Relaxed structures: Sn2Si4CGe5

In Sn2Si4CGe5, every Sn atom was replaced by Zr, Hf, Ta or Pb. Each began in the structure of Sn2Si4CGe5, and the atoms and the lattice relaxed within its symmetry.

Pb2Si4CGe5 (P3m1), held on the lattice of Sn2Si4CGe5, relaxed in PBE:
{"group": "P3m1", "cell": {"a": 3.969, "c": 19.687}, "sites": [["C", "1a", 0, 0, 0.7064], ["Ge", "1a", 0, 0, 0.2017], ["Ge", "1b", "1/3", "2/3", 0.4045], ["Ge", "1b", "1/3", "2/3", 0.8397], ["Ge", "1c", "2/3", "1/3", 0.0431], ["Ge", "1c", "2/3", "1/3", 0.5635], ["Pb", "1a", 0, 0, 0.3395], ["Pb", "1b", "1/3", "2/3", 0.9769], ["Si", "1a", 0, 0, 0.8017], ["Si", "1b", "1/3", "2/3", 0.525], ["Si", "1c", "2/3", "1/3", 0.1631], ["Si", "1c", "2/3", "1/3", 0.6849]]}
